Computed properties of Zr2BiN (P63/mmc)

This crystal was derived from Zr2InN (P63/mmc) by replacing In by Bi.

r2SCAN: meta-GGA DFT (VASP), gave the structure
PBEsol: plane-wave DFT (VASP), relaxed for itself
SevenNet-0: machine-learned potential, relaxed for itself

Computing times, on virtual CPUs of a shared AMD EPYC server
Method | k-points | One run
r2SCAN (VASP) | 13×13×3 | not given
r2SCAN (GPAW) | 13×13×3 | 5.8 min on 8 CPUs
PBEsol (VASP) | 13×13×3 | not given
TM (VASP) | 13×13×3 | not given
SCAN (VASP) | 13×13×3 | not given
SevenNet-0 | n/a | under 1 s on 1 CPU
One run is the wall time to compute the 8-atom cell from scratch, at fixed geometry with those k-points, plus any analysis of its bands, orbitals and charges, which differs between methods.

The density of states is a broadened average over interpolated bands, and can be 20% or more from the value at the Fermi level itself.

The crystal is hexagonal (P63/mmc). Its primitive cell in JSON:
{"lattice_angstrom": [[3.5151, 0.0, 0.0], [-1.7575, 3.0441, 0.0], [0.0, 0.0, 13.624]], "species": ["N", "N", "Zr", "Zr", "Zr", "Zr", "Bi", "Bi"], "fractional": [[0.0, 0.0, 0.0], [0.0, 0.0, 0.5], [0.3333, 0.6667, 0.5812], [0.6667, 0.3333, 0.4188], [0.6667, 0.3333, 0.0812], [0.3333, 0.6667, 0.9188], [0.3333, 0.6667, 0.25], [0.6667, 0.3333, 0.75]]}

Formation energy (eV/atom): r2SCAN gives −1.102, PBEsol gives −1.134, SevenNet-0 gives −1.055
Volume per atom (Å³): r2SCAN gives 18.22, PBEsol gives 17.74, SevenNet-0 gives 18.42
Bulk modulus (GPa): SevenNet-0 gives 128
Density of states at E_F (states/eV per atom): r2SCAN gives 0.44, PBEsol gives 0.51

It has no band gap in r2SCAN, and the states at the Fermi level are mainly Zr d.

At 0 K, SevenNet-0 finds no imaginary vibration in a supercell of 32 atoms.